Tetragonal Li2LaV2O7 from first principles

The starting structure is that of Li2LaTa2O7 (I4/mmm), with Ta replaced by V.

VASP relaxed the atoms and the lattice in PBE+U, with PBE PAW potentials (Li_sv, O, V_pv, La), a 520 eV cutoff, Gaussian smearing of 0.05 eV, U = 3.25 eV on V d and 6×6×6 k-points along the computed cell's own vectors. r2SCAN was run once at that geometry, with no U, from the same starting spins. The spins are collinear and spin–orbit coupling is left out, so no moment has an orbital part. An atom's moment is the part within a sphere round it, so the atoms' moments needn't add up to the cell's. In a test, such moments on V to Ni lay typically 0.2 to 0.4 μB from measured ordered moments. In a test, a search of spin orders like the one below ended with antiparallel spins for three in four known antiferromagnets, and with parallel ones for seven in eight ferromagnets.

Computing times, on virtual CPUs of a shared server
Method | k-points | Work | Runs | Total CPU time
PBE+U (VASP) | 6×6×6 | 1 cell of 12 atoms, relaxed | 7 | 2.9 h
r2SCAN (VASP) | 6×6×6 | 1 cell of 12 atoms, fixed geometry | 1 | 15 min
A total includes any relaxation, mostly from another method's geometry, and further runs for band edges, spin states, other properties or references, whose cells and meshes can differ.

A machine-learned potential finds that the relaxed structure, once disturbed, distorts and gains about 21 meV per atom or more. In a metal, r2SCAN tends to overstate moments. The PBE+U formation energy is against the pure elements, each relaxed by the same method but with no U on V. It includes the fitted corrections of Wang et al. (2021) that the Materials Project uses: −0.687 eV for each O and −1.700 eV for each V. In a test on known compounds, such values lay typically 0.05 eV per atom from measured enthalpies, and over 0.18 in one case of ten. It doesn't show whether the crystal is stable against other compounds.

The crystal is tetragonal, I4/mmm (No. 139), with a = 3.855 Å, c = 17.571 Å. These and the sites are of the conventional cell, and the computed one has 12 atoms.

Element | Site | Position | Spin moment in PBE+U (μB) | Spin moment in r2SCAN (μB)
Li | 4d | 0, 1/2, 1/4 | 0.00 | 0.00
O | 4e | 0, 0, 0.2838 | −0.04 | −0.04
O | 2b | 0, 0, 1/2 | −0.02 | −0.02
O | 8g | 0, 1/2, 0.1021 | −0.02 | 0.00
V | 4e | 0, 0, 0.3839 | 0.58 | 0.53
La | 2a | 0, 0, 0 | 0.00 | 0.01

Property | Method and value
Net spin moment of the 12-atom cell | PBE+U gives 1.00 μB, r2SCAN gives 1.00 μB
Formation energy | PBE+U gives −2.764 eV/atom
Volume | PBE+U gives 10.88 Å³ per atom

In PBE+U the state given has parallel spins, and no gap or one of under 0.1 eV. Its spins started with sizes of 3 μB on V. The crystal was first relaxed from a start with parallel spins, and two other patterns of signs were then tried at that geometry. The first state is the one given. The nearest other had antiparallel spins that cancel, and lay within 1 meV per atom of V of it, above or below. So small a difference leaves the true order open. The relaxation kept the symmetry of the atoms and their starting spins. Any distortions of under 0.02 Å were then averaged out.